Monoclinic BaPbSrCaTe4 from first principles

This crystal was modelled from Ba2SrCaTe4 (P2/m) by replacing 50% of the Ba by Pb in an ordered pattern.

Method
Structure relaxed by r2SCAN in the program VASP. Relaxed separately: the hybrid HSE06 (VASP) and PBEsol (GPAW).

Computing times, on virtual CPUs of a shared Intel Xeon server
Method | k-points | One run
r2SCAN (VASP) | 3×5×3 | not given
r2SCAN (GPAW) | 3×5×3 | 3.3 min on 8 CPUs
PBEsol (GPAW) | 3×5×3 | 3.1 min on 2 CPUs
TPSS (VASP) | 3×5×3 | not given
TM (VASP) | 3×5×3 | not given
r2SCANh (VASP) | 2×4×2 | not given
HSE06 (VASP) | 2×4×2 | not given
One run is the wall time to compute the 8-atom cell from scratch, at fixed geometry with those k-points, plus any analysis of its bands, orbitals and charges, which differs between methods. Semilocal runs correct the energies, forces and stresses of r2SCANh (VASP) and HSE06 (VASP) for a coarse k-mesh, and a single run's time leaves them out.

Spin-orbit coupling is left out of the properties listed below, though the crystal holds Pb and Te. The HSE06 k-mesh is coarse, which can put its gap about 0.05 eV off.

Properties
Band gap (eV): r2SCAN gives 2.22, HSE06 gives 2.50, PBEsol gives 1.74
Formation energy (eV/atom): r2SCAN gives −1.603, HSE06 gives −1.533, PBEsol gives −1.327
Volume per atom (Å³): r2SCAN gives 37.57, HSE06 gives 37.29, PBEsol gives 35.96
Bulk modulus (GPa): r2SCAN gives 36, PBEsol gives 37
Harmonic-mean hole mass (m_e): r2SCAN gives 0.59, HSE06 gives 0.63, PBEsol gives 0.49
Shear modulus (GPa): r2SCAN gives 21, PBEsol gives 20

In r2SCAN the gap is indirect; the valence edge is mainly Te p; the conduction edge is mainly Pb p and Te s.

Stability
At 0 K, PBEsol finds no imaginary vibration at the zone centre. Its r2SCAN energy of mixing from Ba2SrCaTe4 and Pb2SrCaTe4 in the P2/m structure is +21 meV/atom.

Structure
The crystal is monoclinic (P2/m). Its primitive cell in JSON:
{"lattice_angstrom": [[8.1853, 0.0, -0.003], [0.0, 4.7326, 0.0], [-2.7307, 0.0, 7.7595]], "species": ["Ca", "Sr", "Te", "Te", "Te", "Te", "Pb", "Ba"], "fractional": [[0.5, 0.0, 0.5], [0.0, 0.5, 0.5], [0.244, 0.0, 0.738], [0.756, 0.0, 0.262], [0.2503, 0.5, 0.2593], [0.7497, 0.5, 0.7407], [0.0, 0.0, 0.0], [0.5, 0.5, 0.0]]}